Relaxed structures: Mg3NiO4

In Mg3NiO4, a fraction x of the Mg atoms was replaced by Zn. Every composition used one cell of 8 atoms with 3 of these sites, and the atoms and the lattice relaxed.

Mg3NiO4 (Cmmm), spin-polarized, relaxed in PBEsol (our DFT code):
{"group": "Cmmm", "cell": {"a": 5.907, "b": 8.382, "c": 2.975}, "sites": [["Mg", "2a", 0, 0, 0], ["Mg", "4f", 0.25, 0.25, 0.5], ["Ni", "2b", 0, 0.5, 0], ["O", "4h", 0.2494, 0, 0.5], ["O", "4i", 0, 0.2483, 0]]}

Mg3NiO4 (Cmmm), spin-polarized, relaxed in PBEsol+U (VASP):
{"group": "Cmmm", "cell": {"a": 5.901, "b": 8.359, "c": 2.963}, "sites": [["Mg", "2a", 0, 0, 0], ["Mg", "4f", 0.25, 0.25, 0.5], ["Ni", "2b", 0, 0.5, 0], ["O", "4h", 0.2495, 0.5, 0.5], ["O", "4i", 0, 0.2496, 0]]}

Mg3NiO4 (Cmmm), spin-polarized, relaxed in OFR2 (VASP):
{"group": "Cmmm", "cell": {"a": 5.895, "b": 8.356, "c": 2.964}, "sites": [["Mg", "2a", 0, 0, 0], ["Mg", "4f", 0.25, 0.25, 0.5], ["Ni", "2b", 0, 0.5, 0], ["O", "4h", 0.2483, 0, 0.5], ["O", "4i", 0, 0.2482, 0]]}

Mg3NiO4 (Cmmm), spin-polarized, relaxed in r2SCANh (our DFT code):
{"group": "Cmmm", "cell": {"a": 5.906, "b": 8.362, "c": 2.963}, "sites": [["Mg", "2a", 0, 0, 0], ["Mg", "4f", 0.25, 0.25, 0.5], ["Ni", "2b", 0, 0.5, 0], ["O", "4h", 0.2482, 0, 0.5], ["O", "4i", 0, 0.2485, 0]]}

Mg2ZnNiO4 (Cmmm), spin-polarized, not the ground state, relaxed in PBEsol (our DFT code):
{"group": "Cmmm", "cell": {"a": 5.951, "b": 8.394, "c": 2.98}, "sites": [["Mg", "4f", 0.25, 0.25, 0.5], ["Ni", "2b", 0, 0.5, 0], ["O", "4h", 0.2456, 0.5, 0.5], ["O", "4i", 0, 0.25, 0], ["Zn", "2a", 0, 0, 0]]}

Mg2ZnNiO4 (Cmmm), spin-polarized, not the ground state, relaxed in r2SCAN (our DFT code):
{"group": "Cmmm", "cell": {"a": 5.959, "b": 8.408, "c": 2.981}, "sites": [["Mg", "4f", 0.25, 0.25, 0.5], ["Ni", "2b", 0, 0.5, 0], ["O", "4h", 0.2469, 0.5, 0.5], ["O", "4i", 0, 0.2504, 0], ["Zn", "2a", 0, 0, 0]]}

Mg2ZnNiO4 (Cmmm), spin-polarized, not the ground state, relaxed in PBEsol+U (VASP):
{"group": "Cmmm", "cell": {"a": 5.908, "b": 8.335, "c": 2.955}, "sites": [["Mg", "4f", 0.25, 0.25, 0.5], ["Ni", "2b", 0, 0.5, 0], ["O", "4h", 0.248, 0.5, 0.5], ["O", "4i", 0, 0.2503, 0], ["Zn", "2a", 0, 0, 0]]}

Mg2ZnNiO4 (Cmmm), spin-polarized, not the ground state, relaxed in OFR2 (VASP):
{"group": "Cmmm", "cell": {"a": 5.947, "b": 8.387, "c": 2.976}, "sites": [["Mg", "4f", 0.25, 0.25, 0.5], ["Ni", "2b", 0, 0.5, 0], ["O", "4h", 0.2457, 0.5, 0.5], ["O", "4i", 0, 0.2505, 0], ["Zn", "2a", 0, 0, 0]]}

Mg2ZnNiO4 (Cmmm), spin-polarized, not the ground state, relaxed in r2SCANh (our DFT code):
{"group": "Cmmm", "cell": {"a": 5.945, "b": 8.389, "c": 2.974}, "sites": [["Mg", "4f", 0.25, 0.25, 0.5], ["Ni", "2b", 0, 0.5, 0], ["O", "4h", 0.2469, 0.5, 0.5], ["O", "4i", 0, 0.2506, 0], ["Zn", "2a", 0, 0, 0]]}

MgZn2NiO4 (Cmmm), spin-polarized, relaxed in PBEsol (our DFT code):
{"group": "Cmmm", "cell": {"a": 5.945, "b": 8.45, "c": 3.001}, "sites": [["Mg", "2a", 0, 0, 0], ["Ni", "2b", 0, 0.5, 0], ["O", "4h", 0.2497, 0.5, 0.5], ["O", "4i", 0, 0.2502, 0], ["Zn", "4f", 0.25, 0.25, 0.5]]}

MgZn2NiO4 (Cmmm), spin-polarized, relaxed in r2SCAN (our DFT code):
{"group": "Cmmm", "cell": {"a": 5.967, "b": 8.459, "c": 2.999}, "sites": [["Mg", "2a", 0, 0, 0], ["Ni", "2b", 0, 0.5, 0], ["O", "4h", 0.2487, 0, 0.5], ["O", "4i", 0, 0.2497, 0], ["Zn", "4f", 0.25, 0.25, 0.5]]}

MgZn2NiO4 (Cmmm), spin-polarized, relaxed in PBEsol+U (VASP):
{"group": "Cmmm", "cell": {"a": 5.885, "b": 8.34, "c": 2.958}, "sites": [["Mg", "2a", 0, 0, 0], ["Ni", "2b", 0, 0.5, 0], ["O", "4h", 0.2491, 0.5, 0.5], ["O", "4i", 0, 0.2509, 0], ["Zn", "4f", 0.25, 0.25, 0.5]]}

MgZn2NiO4 (Cmmm), spin-polarized, relaxed in OFR2 (VASP):
{"group": "Cmmm", "cell": {"a": 5.956, "b": 8.453, "c": 3.001}, "sites": [["Mg", "2a", 0, 0, 0], ["Ni", "2b", 0, 0.5, 0], ["O", "4h", 0.2492, 0, 0.5], ["O", "4i", 0, 0.2498, 0], ["Zn", "4f", 0.25, 0.25, 0.5]]}

Zn3NiO4 (Cmmm), spin-polarized, not the ground state, relaxed in PBEsol (our DFT code):
{"group": "Cmmm", "cell": {"a": 5.985, "b": 8.469, "c": 2.999}, "sites": [["Ni", "2b", 0, 0.5, 0], ["O", "4h", 0.2457, 0.5, 0.5], ["O", "4i", 0, 0.2511, 0], ["Zn", "2a", 0, 0, 0], ["Zn", "4f", 0.25, 0.25, 0.5]]}

Zn3NiO4 (Cmmm), spin-polarized, not the ground state, relaxed in r2SCAN (our DFT code):
{"group": "Cmmm", "cell": {"a": 6.001, "b": 8.486, "c": 3.003}, "sites": [["Ni", "2b", 0, 0.5, 0], ["O", "4h", 0.247, 0.5, 0.5], ["O", "4i", 0, 0.2511, 0], ["Zn", "2a", 0, 0, 0], ["Zn", "4f", 0.25, 0.25, 0.5]]}

Zn3NiO4 (Cmmm), spin-polarized, not the ground state, relaxed in PBEsol+U (VASP):
{"group": "Cmmm", "cell": {"a": 5.893, "b": 8.333, "c": 2.948}, "sites": [["Ni", "2b", 0, 0.5, 0], ["O", "4h", 0.2482, 0.5, 0.5], ["O", "4i", 0, 0.2508, 0], ["Zn", "2a", 0, 0, 0], ["Zn", "4f", 0.25, 0.25, 0.5]]}

Zn3NiO4 (Cmmm), spin-polarized, not the ground state, relaxed in OFR2 (VASP):
{"group": "Cmmm", "cell": {"a": 6.0, "b": 8.486, "c": 3.006}, "sites": [["Ni", "2b", 0, 0.5, 0], ["O", "4h", 0.2457, 0.5, 0.5], ["O", "4i", 0, 0.2514, 0], ["Zn", "2a", 0, 0, 0], ["Zn", "4f", 0.25, 0.25, 0.5]]}

Zn3NiO4 (Cmmm), spin-polarized, not the ground state, relaxed in r2SCANh (our DFT code):
{"group": "Cmmm", "cell": {"a": 5.987, "b": 8.464, "c": 2.995}, "sites": [["Ni", "2b", 0, 0.5, 0], ["O", "4h", 0.247, 0.5, 0.5], ["O", "4i", 0, 0.2511, 0], ["Zn", "2a", 0, 0, 0], ["Zn", "4f", 0.25, 0.25, 0.5]]}
